Relaxed structures: NaRuF6

In NaRuF6, every Na atom was replaced by Li or K. Each began in the structure of NaRuF6, and the atoms and the lattice relaxed within its symmetry.

NaRuF6 (P312), spin-polarized, relaxed in PBEsol (our DFT code):
{"group": "P312", "cell": {"a": 5.256, "c": 4.995}, "sites": [["F", "6l", 0.0464, 0.3757, 0.2824], ["Na", "1a", 0, 0, 0], ["Ru", "1d", "1/3", "2/3", 0.5]]}

NaRuF6 (P312), spin-polarized, relaxed in r2SCAN (our DFT code):
{"group": "P312", "cell": {"a": 5.14, "c": 4.987}, "sites": [["F", "6l", 0.0392, 0.3704, 0.2817], ["Na", "1a", 0, 0, 0], ["Ru", "1d", "1/3", "2/3", 0.5]]}

NaRuF6 (P312), spin-polarized, relaxed in LDA (VASP):
{"group": "P312", "cell": {"a": 4.931, "c": 4.939}, "sites": [["F", "6l", 0.0261, 0.3619, 0.2805], ["Na", "1a", 0, 0, 0], ["Ru", "1d", "1/3", "2/3", 0.5]]}

LiRuF6 (P312), spin-polarized, relaxed in LDA (VASP):
{"group": "P312", "cell": {"a": 4.722, "c": 4.476}, "sites": [["F", "6l", 0.0161, 0.344, 0.2577], ["Li", "1a", 0, 0, 0], ["Ru", "1d", "1/3", "2/3", 0.5]]}

KRuF6 (P312), spin-polarized, relaxed in PBEsol (our DFT code):
{"group": "P312", "cell": {"a": 5.715, "c": 5.406}, "sites": [["F", "6l", 0.068, 0.3997, 0.2995], ["K", "1a", 0, 0, 0], ["Ru", "1d", "1/3", "2/3", 0.5]]}

KRuF6 (P312), spin-polarized, relaxed in r2SCAN (our DFT code):
{"group": "P312", "cell": {"a": 5.537, "c": 5.559}, "sites": [["F", "6l", 0.0588, 0.3928, 0.3045], ["K", "1a", 0, 0, 0], ["Ru", "1d", "1/3", "2/3", 0.5]]}
